Relaxed structures: AgHfPO5

In AgHfPO5, a fraction x of the P atoms was replaced by Nb. Every composition used one cell of 16 atoms with 2 of these sites, and the atoms and the lattice relaxed.

AgHfPO5 (C2/c), relaxed in r2SCAN (our DFT code):
{"group": "C2/c", "cell": {"a": 7.11, "b": 8.709, "c": 7.605, "beta": 117.04}, "sites": [["Ag", "4e", 0, 0.3265, 0.75], ["Hf", "4a", 0, 0, 0], ["O", "4e", 0, 0.0743, 0.75], ["O", "8f", 0.0739, 0.2226, 0.1276], ["O", "8f", 0.1805, 0.431, 0.3871], ["P", "4e", 0, 0.3241, 0.25]]}

AgHfPO5 (C2/c), relaxed in TM (VASP):
{"group": "C2/c", "cell": {"a": 6.997, "b": 8.744, "c": 7.542, "beta": 116.67}, "sites": [["Ag", "4e", 0, 0.3298, 0.75], ["Hf", "4a", 0, 0, 0], ["O", "4e", 0, 0.076, 0.75], ["O", "8f", 0.0842, 0.2198, 0.1318], ["O", "8f", 0.1799, 0.4273, 0.3951], ["P", "4e", 0, 0.3211, 0.25]]}

AgHfPO5 (C2/c), relaxed in BLYP (SIESTA):
{"group": "C2/c", "cell": {"a": 7.283, "b": 8.873, "c": 7.756, "beta": 117.29}, "sites": [["Ag", "4e", 0, 0.3235, 0.75], ["Hf", "4a", 0, 0, 0], ["O", "4e", 0, 0.0698, 0.75], ["O", "8f", 0.0685, 0.2229, 0.1228], ["O", "8f", 0.1827, 0.4322, 0.384], ["P", "4e", 0, 0.3244, 0.25]]}

Ag2Hf2NbPO10 (C2), relaxed in PBEsol (our DFT code):
{"group": "C2", "cell": {"a": 7.654, "b": 8.698, "c": 7.806, "beta": 117.37}, "sites": [["Ag", "2a", 0, 0.69, 0], ["Ag", "2b", 0, 0.3154, 0.5], ["Hf", "4c", 0.0192, 0.0058, 0.7619], ["Nb", "2b", 0, 0.6534, 0.5], ["O", "2a", 0, 0.9427, 0], ["O", "2b", 0, 0.0679, 0.5], ["O", "4c", 0.036, 0.7774, 0.3288], ["O", "4c", 0.0441, 0.2365, 0.8623], ["O", "4c", 0.1766, 0.448, 0.1164], ["O", "4c", 0.2157, 0.5281, 0.6314], ["P", "2a", 0, 0.3388, 0]]}

Ag2Hf2NbPO10 (C2), relaxed in TM (VASP):
{"group": "C2", "cell": {"a": 7.003, "b": 9.011, "c": 7.554, "beta": 114.06}, "sites": [["Ag", "2a", 0, 0.6699, 0], ["Ag", "2b", 0, 0.3289, 0.5], ["Hf", "4c", 0.0123, 0.0042, 0.7613], ["Nb", "2b", 0, 0.6773, 0.5], ["O", "2a", 0, 0.9192, 0], ["O", "2b", 0, 0.0703, 0.5], ["O", "4c", 0.0887, 0.2203, 0.884], ["O", "4c", 0.1119, 0.7987, 0.3695], ["O", "4c", 0.1734, 0.4228, 0.1433], ["O", "4c", 0.2024, 0.5611, 0.683], ["P", "2a", 0, 0.3204, 0]]}

Ag2Hf2NbPO10 (C2), relaxed in BLYP (SIESTA):
{"group": "C2", "cell": {"a": 7.639, "b": 9.063, "c": 7.878, "beta": 116.67}, "sites": [["Ag", "2a", 0, 0.6848, 0], ["Ag", "2b", 0, 0.3164, 0.5], ["Hf", "4c", 0.0167, 0.0046, 0.7614], ["Nb", "2b", 0, 0.6641, 0.5], ["O", "2a", 0, 0.9406, 0], ["O", "2b", 0, 0.0658, 0.5], ["O", "4c", 0.056, 0.7853, 0.3388], ["O", "4c", 0.0564, 0.2301, 0.8679], ["O", "4c", 0.177, 0.4369, 0.1241], ["O", "4c", 0.213, 0.5418, 0.6417], ["P", "2a", 0, 0.3307, 0]]}

AgHfNbO5 (C2/c), unstable to distortion according to a learned potential, relaxed in r2SCAN (our DFT code):
{"group": "C2/c", "cell": {"a": 7.897, "b": 9.014, "c": 7.874, "beta": 116.24}, "sites": [["Ag", "4e", 0, 0.3062, 0.75], ["Hf", "4a", 0, 0, 0], ["Nb", "4e", 0, 0.348, 0.25], ["O", "4e", 0, 0.0558, 0.75], ["O", "8f", 0.0358, 0.2263, 0.0804], ["O", "8f", 0.2056, 0.4706, 0.3775]]}

AgHfNbO5 (C2/c), unstable to distortion according to a learned potential, relaxed in BLYP (SIESTA):
{"group": "C2/c", "cell": {"a": 8.07, "b": 9.244, "c": 8.006, "beta": 116.63}, "sites": [["Ag", "4e", 0, 0.3058, 0.75], ["Hf", "4a", 0, 0, 0], ["Nb", "4e", 0, 0.3458, 0.25], ["O", "4e", 0, 0.0537, 0.75], ["O", "8f", 0.0339, 0.2237, 0.0809], ["O", "8f", 0.2067, 0.467, 0.3747]]}
